Triclinic Ru2P2SeS from first principles

Ru2P2SeS was derived from RuPSe (P21/c) by making a 4 + 4 superlattice of Se and S (010) planes.

Method
VASP relaxed the cell in HSE06, with PBE PAW potentials (P, S, Se, Ru_pv), a 450 eV cutoff, Gaussian smearing of 0.02 eV, 25% exact exchange screened at 0.2 1/Å, and energies, forces and stresses corrected to twice the k-points along each axis by r2SCAN's change. A copy was also relaxed with r2SCAN (VASP).

Computing times, on virtual CPUs of a shared Intel Xeon server
Method | k-points | One run
HSE06 (VASP) | 3×3×2 | 70 min on 16 CPUs
r2SCAN (VASP) | 4×4×2 | 4.9 min on 6 CPUs
mTASK (VASP) | 4×4×2 | 3.7 min on 4 CPUs
HSEsol (VASP) | 2×2×1 | 6.8 min on 8 CPUs
One run is the wall time to compute the 24-atom cell from scratch, at fixed geometry with those k-points, plus any analysis of its bands, orbitals and charges, which differs between methods. Semilocal runs correct the energies, forces and stresses of HSE06 (VASP) for a coarse k-mesh, and a single run's time leaves them out.

The formation energy's elemental references include orthorhombic P and the S8 molecule. The HSE06 k-mesh is coarse, which can put its gap about 0.05 eV off.

Structure
data_Ru2P2SeS
_symmetry_space_group_name_H-M 'P-1'
_symmetry_Int_Tables_number 2
_cell_length_a 5.779
_cell_length_b 5.863
_cell_length_c 11.658
_cell_angle_alpha 90
_cell_angle_beta 89.97
_cell_angle_gamma 68.66
loop_
_atom_site_label
_atom_site_fract_x
_atom_site_fract_y
_atom_site_fract_z
P1 0.3539 0.3802 0.0663
P2 0.348 0.3735 0.5579
P3 0.6465 0.1191 0.3178
P4 0.3487 0.8723 0.1937
S1 0.1643 0.6906 0.312
Se1 0.8326 0.3046 0.1908
Se2 0.1693 0.1946 0.9386
S2 0.1633 0.1911 0.4404
Ru1 0.233 0.7914 0.0051
Ru2 0.775 0.2056 0.5
Ru3 0.2275 0.2926 0.7418
Ru4 0.2301 0.2935 0.2533

Properties
Property | HSE06 | r2SCAN
Band gap (eV) | 1.08 | 0.46
Formation energy (eV/atom) | −0.697 | −0.602
Volume per atom (Å³) | 15.33 | 15.71

In HSE06 the gap is indirect; the conduction edge is mainly Ru d. mBJ in the program VASP has no result, as it failed a test of convergence.

Stability
At 0 K, the machine-learned potential SevenNet-l3i5 finds no imaginary vibration at the zone centre.